Relaxed structures: Ag2CuClBr2

In Ag2CuClBr2, every Ag atom was replaced by Li, Na, K or Au. Each began in the structure of Ag2CuClBr2, and the atoms and the lattice relaxed within its symmetry.

Au2CuClBr2 (P3m1), held on the lattice of Ag2CuClBr2, relaxed in PBE (VASP):
{"group": "P3m1", "cell": {"a": 3.934, "c": 9.905}, "sites": [["Au", "1a", 0, 0, 0.0067], ["Au", "1c", "2/3", "1/3", 0.6571], ["Br", "1b", "1/3", "2/3", 0.8269], ["Br", "1c", "2/3", "1/3", 0.1934], ["Cl", "1a", 0, 0, 0.4719], ["Cu", "1b", "1/3", "2/3", 0.3439]]}
